Relaxed structures: CsKRb2Mg4P4

Biaxial strain was applied to CsKRb2Mg4P4 in the (100) plane. Positive strain is tensile. Indices refer to the conventional cell of the ordered crystal (I4mm). On the tetragonal axes of the simpler crystal in which K and Cs aren't told apart, (100) is of the type {110}. The atoms and the rest of the lattice relaxed, so that the only stress is the imposed one.

CsKRb2Mg4P4 (I4mm), relaxed in r2SCAN+D3(BJ)-ATM (our DFT code):
{"group": "I4mm", "cell": {"a": 6.318, "c": 15.905}, "sites": [["Cs", "2a", 0, 0, 0.5122], ["K", "2a", 0, 0, 0.994], ["Mg", "8c", 0.2489, 0.2489, 0.3243], ["P", "2a", 0, 0, 0.2348], ["P", "2a", 0, 0, 0.7406], ["P", "4b", 0, 0.5, 0.4116], ["Rb", "4b", 0, 0.5, 0.1446]]}

CsKRb2Mg4P4 (I4mm), relaxed in LDA (CP2K):
{"group": "I4mm", "cell": {"a": 6.271, "c": 15.656}, "sites": [["Cs", "2a", 0, 0, 0.5124], ["K", "2a", 0, 0, 0.9952], ["Mg", "8c", 0.2487, 0.2487, 0.3243], ["P", "2a", 0, 0, 0.2309], ["P", "2a", 0, 0, 0.7373], ["P", "4b", 0, 0.5, 0.415], ["Rb", "4b", 0, 0.5, 0.1441]]}

CsKRb2Mg4P4 (I4mm), -1% biaxial strain in the (100) plane, relaxed in r2SCAN (our DFT code):
{"group": "Imm2", "cell": {"a": 6.289, "b": 6.372, "c": 15.939}, "sites": [["Cs", "2a", 0, 0, 0.4881], ["K", "2a", 0, 0, 0.0064], ["Mg", "8e", 0.249, 0.2489, 0.6757], ["P", "2a", 0, 0, 0.2592], ["P", "2a", 0, 0, 0.7649], ["P", "2b", 0, 0.5, 0.0888], ["P", "2b", 0, 0.5, 0.5885], ["Rb", "2b", 0, 0.5, 0.3552], ["Rb", "2b", 0, 0.5, 0.8549]]}

CsKRb2Mg4P4 (I4mm), -1% biaxial strain in the (100) plane, relaxed in PBEsol (our DFT code):
{"group": "Imm2", "cell": {"a": 6.248, "b": 6.332, "c": 15.724}, "sites": [["Cs", "2a", 0, 0, 0.4898], ["K", "2a", 0, 0, 0.0052], ["Mg", "8e", 0.2489, 0.2488, 0.6757], ["P", "2a", 0, 0, 0.2616], ["P", "2a", 0, 0, 0.767], ["P", "2b", 0, 0.5, 0.0865], ["P", "2b", 0, 0.5, 0.5863], ["Rb", "2b", 0, 0.5, 0.3549], ["Rb", "2b", 0, 0.5, 0.8547]]}

CsKRb2Mg4P4 (I4mm), -1% biaxial strain in the (100) plane, relaxed in LDA (CP2K):
{"group": "Imm2", "cell": {"a": 6.209, "b": 6.295, "c": 15.5}, "sites": [["Cs", "2a", 0, 0, 0.4871], ["K", "2a", 0, 0, 0.0032], ["Mg", "8e", 0.2492, 0.2486, 0.6757], ["P", "2a", 0, 0, 0.2632], ["P", "2a", 0, 0, 0.77], ["P", "2b", 0, 0.5, 0.0844], ["P", "2b", 0, 0.5, 0.5843], ["Rb", "2b", 0, 0.5, 0.3571], ["Rb", "2b", 0, 0.5, 0.8566]]}

CsKRb2Mg4P4 (I4mm), +1% biaxial strain in the (100) plane, relaxed in r2SCAN (our DFT code):
{"group": "Imm2", "cell": {"a": 6.333, "b": 6.416, "c": 16.261}, "sites": [["Cs", "2a", 0, 0, 0.5104], ["K", "2a", 0, 0, 0.9899], ["Mg", "8e", 0.2489, 0.2488, 0.3243], ["P", "2a", 0, 0, 0.2373], ["P", "2a", 0, 0, 0.7421], ["P", "2b", 0, 0.5, 0.4098], ["P", "2b", 0, 0.5, 0.9096], ["Rb", "2b", 0, 0.5, 0.1476], ["Rb", "2b", 0, 0.5, 0.6473]]}

CsKRb2Mg4P4 (I4mm), +1% biaxial strain in the (100) plane, relaxed in PBEsol (our DFT code):
{"group": "Imm2", "cell": {"a": 6.291, "b": 6.374, "c": 16.041}, "sites": [["Cs", "2a", 0, 0, 0.5086], ["K", "2a", 0, 0, 0.9913], ["Mg", "8e", 0.2489, 0.2488, 0.3243], ["P", "2a", 0, 0, 0.2353], ["P", "2a", 0, 0, 0.7397], ["P", "2b", 0, 0.5, 0.412], ["P", "2b", 0, 0.5, 0.9118], ["Rb", "2b", 0, 0.5, 0.1477], ["Rb", "2b", 0, 0.5, 0.6475]]}

CsKRb2Mg4P4 (I4mm), +1% biaxial strain in the (100) plane, relaxed in LDA (CP2K):
{"group": "Imm2", "cell": {"a": 6.249, "b": 6.334, "c": 15.813}, "sites": [["Cs", "2a", 0, 0, 0.5118], ["K", "2a", 0, 0, 0.9937], ["Mg", "8e", 0.2492, 0.2486, 0.3244], ["P", "2a", 0, 0, 0.232], ["P", "2a", 0, 0, 0.7378], ["P", "2b", 0, 0.5, 0.4143], ["P", "2b", 0, 0.5, 0.9142], ["Rb", "2b", 0, 0.5, 0.1453], ["Rb", "2b", 0, 0.5, 0.6448]]}

CsKRb2Mg4P4 (I4mm), +2% biaxial strain in the (100) plane, relaxed in r2SCAN (our DFT code):
{"group": "Imm2", "cell": {"a": 6.315, "b": 6.48, "c": 16.422}, "sites": [["Cs", "2a", 0, 0, 0.5095], ["K", "2a", 0, 0, 0.9879], ["Mg", "8e", 0.2489, 0.2487, 0.3243], ["P", "2a", 0, 0, 0.2384], ["P", "2a", 0, 0, 0.7428], ["P", "2b", 0, 0.5, 0.4089], ["P", "2b", 0, 0.5, 0.9085], ["Rb", "2b", 0, 0.5, 0.1492], ["Rb", "2b", 0, 0.5, 0.6486]]}

CsKRb2Mg4P4 (I4mm), +2% biaxial strain in the (100) plane, relaxed in PBEsol (our DFT code):
{"group": "Imm2", "cell": {"a": 6.272, "b": 6.437, "c": 16.2}, "sites": [["Cs", "2a", 0, 0, 0.5077], ["K", "2a", 0, 0, 0.9895], ["Mg", "8e", 0.2489, 0.2487, 0.3244], ["P", "2a", 0, 0, 0.2364], ["P", "2a", 0, 0, 0.7404], ["P", "2b", 0, 0.5, 0.4112], ["P", "2b", 0, 0.5, 0.9107], ["Rb", "2b", 0, 0.5, 0.1492], ["Rb", "2b", 0, 0.5, 0.6487]]}

CsKRb2Mg4P4 (I4mm), +2% biaxial strain in the (100) plane, relaxed in r2SCAN+D3(BJ)-ATM (our DFT code):
{"group": "Imm2", "cell": {"a": 6.279, "b": 6.444, "c": 16.223}, "sites": [["Cs", "2a", 0, 0, 0.5108], ["K", "2a", 0, 0, 0.9904], ["Mg", "8e", 0.2489, 0.2488, 0.3243], ["P", "2a", 0, 0, 0.237], ["P", "2a", 0, 0, 0.7419], ["P", "2b", 0, 0.5, 0.4101], ["P", "2b", 0, 0.5, 0.9097], ["Rb", "2b", 0, 0.5, 0.1473], ["Rb", "2b", 0, 0.5, 0.6467]]}

CsKRb2Mg4P4 (I4mm), +2% biaxial strain in the (100) plane, relaxed in LDA (CP2K):
{"group": "Imm2", "cell": {"a": 6.229, "b": 6.397, "c": 15.969}, "sites": [["Cs", "2a", 0, 0, 0.5111], ["K", "2a", 0, 0, 0.992], ["Mg", "8e", 0.2492, 0.2484, 0.3244], ["P", "2a", 0, 0, 0.2331], ["P", "2a", 0, 0, 0.7384], ["P", "2b", 0, 0.5, 0.4137], ["P", "2b", 0, 0.5, 0.9133], ["Rb", "2b", 0, 0.5, 0.1465], ["Rb", "2b", 0, 0.5, 0.6457]]}

CsKRb2Mg4P4 (I4mm), +2% biaxial strain in the (100) plane, other dimensions held, relaxed in r2SCAN (our DFT code):
{"group": "Imm2", "cell": {"a": 6.353, "b": 6.48, "c": 16.422}, "sites": [["Cs", "2a", 0, 0, 0.5092], ["K", "2a", 0, 0, 0.9876], ["Mg", "8e", 0.2489, 0.2487, 0.3243], ["P", "2a", 0, 0, 0.2387], ["P", "2a", 0, 0, 0.7431], ["P", "2b", 0, 0.5, 0.4086], ["P", "2b", 0, 0.5, 0.9083], ["Rb", "2b", 0, 0.5, 0.1494], ["Rb", "2b", 0, 0.5, 0.649]]}

CsKRb2Mg4P4 (I4mm), +2% biaxial strain in the (100) plane, other dimensions held, relaxed in PBEsol (our DFT code):
{"group": "Imm2", "cell": {"a": 6.311, "b": 6.437, "c": 16.2}, "sites": [["Cs", "2a", 0, 0, 0.5074], ["K", "2a", 0, 0, 0.9891], ["Mg", "8e", 0.2489, 0.2488, 0.3244], ["P", "2a", 0, 0, 0.2367], ["P", "2a", 0, 0, 0.7407], ["P", "2b", 0, 0.5, 0.4108], ["P", "2b", 0, 0.5, 0.9105], ["Rb", "2b", 0, 0.5, 0.1495], ["Rb", "2b", 0, 0.5, 0.6491]]}

CsKRb2Mg4P4 (I4mm), +2% biaxial strain in the (100) plane, other dimensions held, relaxed in LDA (CP2K):
{"group": "Imm2", "cell": {"a": 6.272, "b": 6.397, "c": 15.969}, "sites": [["Cs", "2a", 0, 0, 0.5109], ["K", "2a", 0, 0, 0.9916], ["Mg", "8e", 0.2487, 0.2485, 0.3244], ["P", "2a", 0, 0, 0.2334], ["P", "2a", 0, 0, 0.7387], ["P", "2b", 0, 0.5, 0.4134], ["P", "2b", 0, 0.5, 0.913], ["Rb", "2b", 0, 0.5, 0.1467], ["Rb", "2b", 0, 0.5, 0.6463]]}
